Relaxed structures: Sc2In2GaN5

In Sc2In2GaN5, one N atom in 15 (site 4 of 5) was replaced by C, O or S. All runs used one cell of 30 atoms, in which the atoms and the lattice relaxed.

Sc2In2GaN5 (Cm), relaxed in r2SCAN+D3(BJ):
{"group": "Cm", "cell": {"a": 10.461, "b": 3.189, "c": 7.797, "beta": 118.92}, "sites": [["Ga", "2a", 0.2016, 0, 0.8015], ["In", "2a", 0.2995, 0.5, 0.1955], ["In", "2a", 0.4006, 0, 0.6018], ["N", "2a", 0.0065, 0, 0.5056], ["N", "2a", 0.1046, 0.5, 0.8939], ["N", "2a", 0.1935, 0, 0.2993], ["N", "2a", 0.2926, 0.5, 0.7085], ["N", "2a", 0.4017, 0, 0.0908], ["Sc", "2a", 0.1017, 0.5, 0.4067], ["Sc", "2a", 0.4978, 0.5, 0.9963]]}

C substituting for N (site 4 of 5) in Sc2In2GaN5 (Cm), 1 in 15, spin-polarized, relaxed in r2SCAN:
30
Lattice="-5.2488 -4.8285 -0.0309 -5.2488 4.8285 -0.0309 3.777 0 -6.8534" pbc="T T T"
N -2.828 0 -6.299
N -2.807 -3.205 -6.24
N -2.807 3.205 -6.24
In -4.316 -1.608 -5.55
In 0.931 0 -5.531
In -4.316 1.608 -5.55
N -0.576 -1.607 -4.816
N -5.818 0 -4.83
N -0.576 1.607 -4.816
Sc -1.948 -3.214 -4.091
Sc -1.952 0 -4.092
Sc -1.948 3.214 -4.091
N -3.333 -1.62 -3.479
N -8.582 0 -3.455
N -3.333 1.62 -3.479
In -4.788 -3.212 -2.773
In -4.786 0 -2.762
In -4.788 3.212 -2.773
N -6.354 -1.644 -2.033
N -1.09 0 -2.006
N -6.354 1.644 -2.033
Ga -2.385 -1.668 -1.36
Ga -7.635 0 -1.384
Ga -2.385 1.668 -1.36
C -3.654 0 -0.808
N -3.754 -3.258 -0.747
N -3.754 3.258 -0.747
Sc -5.263 -1.646 -0.045
Sc -0.01 0 -0.012
Sc -5.263 1.646 -0.045

C substituting for N (site 4 of 5) in Sc2In2GaN5 (Cm), 1 in 15, spin-polarized, relaxed in PBEsol:
30
Lattice="-5.2287 -4.8093 -0.0193 -5.2287 4.8093 -0.0193 3.7775 0 -6.8368" pbc="T T T"
N -2.799 0 -6.255
N -2.779 -3.199 -6.207
N -2.779 3.199 -6.207
In -4.283 -1.603 -5.524
In 0.931 0 -5.511
In -4.283 1.603 -5.524
N -0.573 -1.605 -4.798
N -5.793 0 -4.797
N -0.573 1.605 -4.798
Sc -1.931 -3.205 -4.08
Sc -1.93 0 -4.076
Sc -1.931 3.205 -4.08
N -3.304 -1.607 -3.45
N -3.304 1.607 -3.45
N -8.526 0 -3.431
In -4.764 -3.203 -2.749
In -4.771 0 -2.74
In -4.764 3.203 -2.749
N -6.336 -1.637 -2.006
N -1.044 0 -2.015
N -6.336 1.637 -2.006
Ga -2.38 -1.616 -1.357
Ga -7.601 0 -1.361
Ga -2.38 1.616 -1.357
C -3.664 0 -0.784
N -3.745 -3.248 -0.729
N -3.745 3.248 -0.729
Sc -5.233 -1.624 -0.04
Sc -0.012 0 -0.021
Sc -5.233 1.624 -0.04

C substituting for N (site 4 of 5) in Sc2In2GaN5 (Cm), 1 in 15, spin-polarized, relaxed in r2SCAN+D3(BJ):
30
Lattice="-5.228 -4.8114 -0.0302 -5.228 4.8114 -0.0302 3.7628 0 -6.8261" pbc="T T T"
N -2.814 0 -6.268
N -2.794 -3.194 -6.21
N -2.794 3.194 -6.21
In -4.296 -1.602 -5.528
In 0.93 0 -5.509
In -4.296 1.602 -5.528
N -0.571 -1.602 -4.795
N -5.791 0 -4.81
N -0.571 1.602 -4.795
Sc -1.94 -3.203 -4.077
Sc -1.944 0 -4.08
Sc -1.94 3.203 -4.077
N -3.317 -1.614 -3.456
N -3.317 1.614 -3.456
N -8.545 0 -3.435
In -4.773 -3.202 -2.761
In -4.773 3.202 -2.761
In -4.771 0 -2.749
N -6.328 -1.636 -2.023
N -1.088 0 -1.997
N -6.328 1.636 -2.023
Ga -2.383 -1.662 -1.365
Ga -7.606 0 -1.385
Ga -2.383 1.662 -1.365
C -3.642 0 -0.802
N -3.738 -3.245 -0.745
N -3.738 3.245 -0.745
Sc -5.238 -1.638 -0.046
Sc -0.011 0 -0.013
Sc -5.238 1.638 -0.046

O substituting for N (site 4 of 5) in Sc2In2GaN5 (Cm), 1 in 15, relaxed in r2SCAN:
30
Lattice="-5.3004 -4.8128 0.0091 -5.3004 4.8128 0.0091 3.8666 0 -6.8341" pbc="T T T"
Sc -1.461 -1.607 -6.816
Sc -1.461 1.607 -6.816
N -2.865 -3.209 -6.227
N -2.849 0 -6.184
N -2.865 3.209 -6.227
In -4.329 -1.602 -5.485
In 0.998 0 -5.495
In -4.329 1.602 -5.485
N -0.539 -1.599 -4.79
N -5.846 0 -4.785
N -0.539 1.599 -4.79
Sc -1.926 -3.223 -4.072
Sc -1.926 3.223 -4.072
Sc -1.933 0 -4.041
N -8.622 0 -3.367
N -3.316 -1.605 -3.316
N -3.316 1.605 -3.316
In -4.796 -3.213 -2.718
In -4.794 0 -2.726
In -4.796 3.213 -2.718
N -6.335 -1.569 -1.992
N -1.128 0 -1.959
N -6.335 1.569 -1.992
Ga -2.291 -1.744 -1.407
Ga -2.291 1.744 -1.407
Ga -7.683 0 -1.334
N -3.754 -3.193 -0.733
N -3.754 3.193 -0.733
O -3.983 0 -0.62
Sc -0.014 0 -0.035

O substituting for N (site 4 of 5) in Sc2In2GaN5 (Cm), 1 in 15, relaxed in PBEsol:
30
Lattice="-5.2757 -4.7952 0.0021 -5.2757 4.7952 0.0021 3.8396 0 -6.8176" pbc="T T T"
Sc -1.459 -1.603 -6.808
Sc -1.459 1.603 -6.808
N -2.84 -3.198 -6.213
N -2.827 0 -6.177
N -2.84 3.198 -6.213
In -4.313 -1.597 -5.479
In 0.994 0 -5.479
In -4.313 1.597 -5.479
N -0.557 -1.591 -4.787
N -5.841 0 -4.789
N -0.557 1.591 -4.787
Sc -1.925 -3.209 -4.069
Sc -1.925 3.209 -4.069
Sc -1.932 0 -4.047
N -8.586 0 -3.375
N -3.305 -1.601 -3.325
N -3.305 1.601 -3.325
In -4.784 -3.202 -2.719
In -4.78 0 -2.735
In -4.784 3.202 -2.719
N -6.311 -1.561 -1.996
N -1.139 0 -1.951
N -6.311 1.561 -1.996
Ga -2.288 -1.724 -1.4
Ga -2.288 1.724 -1.4
Ga -7.646 0 -1.341
N -3.741 -3.179 -0.733
N -3.741 3.179 -0.733
O -3.95 0 -0.628
Sc -0.006 0 -0.03

O substituting for N (site 4 of 5) in Sc2In2GaN5 (Cm), 1 in 15, relaxed in r2SCAN+D3(BJ):
30
Lattice="-5.2758 -4.7916 0.0094 -5.2758 4.7916 0.0094 3.8491 0 -6.8079" pbc="T T T"
Sc -1.45 -1.604 -6.792
Sc -1.45 1.604 -6.792
N -2.854 -3.195 -6.203
N -2.833 0 -6.162
N -2.854 3.195 -6.203
In -4.306 -1.595 -5.461
In 0.995 0 -5.469
In -4.306 1.595 -5.461
N -0.535 -1.591 -4.771
N -5.817 0 -4.765
N -0.535 1.591 -4.771
Sc -1.918 -3.208 -4.058
Sc -1.918 3.208 -4.058
Sc -1.925 0 -4.032
N -8.586 0 -3.351
N -3.301 -1.598 -3.3
N -3.301 1.598 -3.3
In -4.779 -3.199 -2.705
In -4.775 0 -2.716
In -4.779 3.199 -2.705
N -6.307 -1.562 -1.984
N -1.122 0 -1.952
N -6.307 1.562 -1.984
Ga -2.288 -1.729 -1.398
Ga -2.288 1.729 -1.398
Ga -7.65 0 -1.329
N -3.736 -3.179 -0.729
N -3.736 3.179 -0.729
O -3.941 0 -0.628
Sc -0.01 0 -0.033

S substituting for N (site 4 of 5) in Sc2In2GaN5 (Cm), 1 in 15, relaxed in r2SCAN:
30
Lattice="-5.3414 -4.819 -0.0827 -5.3414 4.819 -0.0827 3.7767 0 -7.0353" pbc="T T T"
Sc -1.742 -1.675 -7.065
Sc -1.742 1.675 -7.065
N -2.872 -3.225 -6.286
N -2.93 0 -6.324
N -2.872 3.225 -6.286
In -4.492 -1.625 -5.859
In -4.492 1.625 -5.859
In 0.986 0 -5.476
N -5.925 0 -5.092
N -0.586 -1.613 -4.951
N -0.586 1.613 -4.951
Sc -1.99 -3.212 -4.306
Sc -1.993 0 -4.254
Sc -1.99 3.212 -4.306
N -8.696 0 -3.582
N -3.383 -1.626 -3.525
N -3.383 1.626 -3.525
In -4.95 0 -3.075
In -4.921 -3.203 -2.89
In -4.921 3.203 -2.89
N -6.457 -1.569 -2.123
N -1.028 0 -2.105
N -6.457 1.569 -2.123
Ga -2.477 -1.823 -1.716
Ga -7.873 0 -1.668
Ga -2.477 1.823 -1.716
N -3.823 -3.226 -0.827
S -3.738 0 -0.77
N -3.823 3.226 -0.827
Sc -0.069 0 -0.083

S substituting for N (site 4 of 5) in Sc2In2GaN5 (Cm), 1 in 15, relaxed in PBEsol:
30
Lattice="-5.3202 -4.8059 -0.058 -5.3202 4.8059 -0.058 3.7936 0 -6.9909" pbc="T T T"
Sc -1.696 -1.678 -6.999
Sc -1.696 1.678 -6.999
N -2.903 0 -6.306
N -2.836 -3.223 -6.25
N -2.836 3.223 -6.25
In -4.445 -1.628 -5.77
In -4.445 1.628 -5.77
In 1.006 0 -5.43
N -5.907 0 -5.022
N -0.585 -1.604 -4.914
N -0.585 1.604 -4.914
Sc -1.97 -3.202 -4.25
Sc -1.97 3.202 -4.25
Sc -1.97 0 -4.225
N -3.359 -1.615 -3.502
N -8.646 0 -3.502
N -3.359 1.615 -3.502
In -4.922 0 -3.03
In -4.875 -3.196 -2.837
In -4.875 3.196 -2.837
N -6.412 -1.569 -2.088
N -1.056 0 -2.071
N -6.412 1.569 -2.088
Ga -2.421 -1.784 -1.673
Ga -2.421 1.784 -1.673
Ga -7.809 0 -1.553
N -3.804 -3.209 -0.793
N -3.804 3.209 -0.793
S -3.739 0 -0.748
Sc -0.052 0 -0.059

S substituting for N (site 4 of 5) in Sc2In2GaN5 (Cm), 1 in 15, relaxed in r2SCAN+D3(BJ):
30
Lattice="-5.3227 -4.8064 -0.0565 -5.3227 4.8064 -0.0565 3.7972 0 -6.9811" pbc="T T T"
Sc -1.688 -1.678 -6.985
Sc -1.688 1.678 -6.985
N -2.918 0 -6.304
N -2.846 -3.22 -6.237
N -2.846 3.22 -6.237
In -4.442 -1.627 -5.758
In -4.442 1.627 -5.758
In 1.007 0 -5.424
N -5.896 0 -5.016
N -0.573 -1.605 -4.904
N -0.573 1.605 -4.904
Sc -1.968 -3.203 -4.241
Sc -1.97 0 -4.207
Sc -1.968 3.203 -4.241
N -3.365 -1.616 -3.49
N -8.654 0 -3.494
N -3.365 1.616 -3.49
In -4.926 0 -3.02
In -4.88 -3.199 -2.829
In -4.88 3.199 -2.829
N -6.418 -1.573 -2.087
N -1.04 0 -2.077
N -6.418 1.573 -2.087
Ga -2.433 -1.796 -1.67
Ga -2.433 1.796 -1.67
Ga -7.811 0 -1.551
N -3.8 -3.21 -0.797
S -3.732 0 -0.753
N -3.8 3.21 -0.797
Sc -0.055 0 -0.059
